Relaxed structures: ZrN

In ZrN, a fraction x of the Zr atoms was replaced by Hf. Every composition used one cell of 8 atoms with 4 of these sites, and the atoms and the lattice relaxed.

HfZr3N4 (Pm-3m), relaxed in revTPSS (VASP):
{"group": "Pm-3m", "cell": {"a": 4.565}, "sites": [["Hf", "1b", 0.5, 0.5, 0.5], ["N", "1a", 0, 0, 0], ["N", "3c", 0, 0.5, 0.5], ["Zr", "3d", 0, 0, 0.5]]}

HfZrN2 (P4/mmm), relaxed in revTPSS (VASP):
{"group": "P4/mmm", "cell": {"a": 3.215, "c": 4.548}, "sites": [["Hf", "1b", 0, 0, 0.5], ["N", "1a", 0, 0, 0], ["N", "1d", 0.5, 0.5, 0.5], ["Zr", "1c", 0.5, 0.5, 0]]}

Hf3ZrN4 (Pm-3m), relaxed in revTPSS (VASP):
{"group": "Pm-3m", "cell": {"a": 4.529}, "sites": [["Hf", "3c", 0, 0.5, 0.5], ["N", "1b", 0.5, 0.5, 0.5], ["N", "3d", 0, 0, 0.5], ["Zr", "1a", 0, 0, 0]]}
